Relaxed structures: PdSn

A uniaxial stress strained PdSn along [100]. Positive strain is tensile. The atoms and the rest of the lattice relaxed, so that the only stress is the imposed one.

PdSn (Pnma), relaxed in r2SCAN (VASP):
{"group": "Pnma", "cell": {"a": 6.151, "b": 3.914, "c": 6.486}, "sites": [["Pd", "4c", 0.009, 0.25, 0.8091], ["Sn", "4c", 0.1919, 0.25, 0.4104]]}

PdSn (Pnma), -0.75% uniaxial strain along [100], relaxed in r2SCAN (VASP):
{"group": "Pnma", "cell": {"a": 6.104, "b": 3.935, "c": 6.496}, "sites": [["Pd", "4c", 0.0091, 0.25, 0.8085], ["Sn", "4c", 0.1919, 0.25, 0.4096]]}

PdSn (Pnma), -0.75% uniaxial strain along [100], relaxed in PBEsol (VASP):
{"group": "Pnma", "cell": {"a": 6.079, "b": 3.952, "c": 6.309}, "sites": [["Pd", "4c", 0.0119, 0.25, 0.8138], ["Sn", "4c", 0.1884, 0.25, 0.4034]]}

PdSn (Pnma), +0.75% uniaxial strain along [100], relaxed in r2SCAN (VASP):
{"group": "Pnma", "cell": {"a": 6.196, "b": 3.89, "c": 6.485}, "sites": [["Pd", "4c", 0.0088, 0.25, 0.8096], ["Sn", "4c", 0.1919, 0.25, 0.4114]]}

PdSn (Pnma), +0.75% uniaxial strain along [100], relaxed in PBEsol (VASP):
{"group": "Pnma", "cell": {"a": 6.171, "b": 3.925, "c": 6.271}, "sites": [["Pd", "4c", 0.012, 0.25, 0.8149], ["Sn", "4c", 0.1887, 0.25, 0.4039]]}

PdSn (Pnma), +1.5% uniaxial strain along [100], relaxed in r2SCAN (VASP):
{"group": "Pnma", "cell": {"a": 6.242, "b": 3.863, "c": 6.486}, "sites": [["Pd", "4c", 0.0085, 0.25, 0.8101], ["Sn", "4c", 0.192, 0.25, 0.4126]]}

PdSn (Pnma), +1.5% uniaxial strain along [100], relaxed in PBEsol (VASP):
{"group": "Pnma", "cell": {"a": 6.217, "b": 3.909, "c": 6.257}, "sites": [["Pd", "4c", 0.012, 0.25, 0.8153], ["Sn", "4c", 0.1889, 0.25, 0.4044]]}

PdSn (Pnma), +1.5% uniaxial strain along [100], other dimensions held, relaxed in r2SCAN (VASP):
{"group": "Pnma", "cell": {"a": 6.242, "b": 3.913, "c": 6.488}, "sites": [["Pd", "4c", 0.0082, 0.25, 0.8088], ["Sn", "4c", 0.193, 0.25, 0.4109]]}

PdSn (Pnma), +1.5% uniaxial strain along [100], other dimensions held, relaxed in PBEsol (VASP):
{"group": "Pnma", "cell": {"a": 6.217, "b": 3.938, "c": 6.291}, "sites": [["Pd", "4c", 0.0114, 0.25, 0.8142], ["Sn", "4c", 0.1898, 0.25, 0.4041]]}
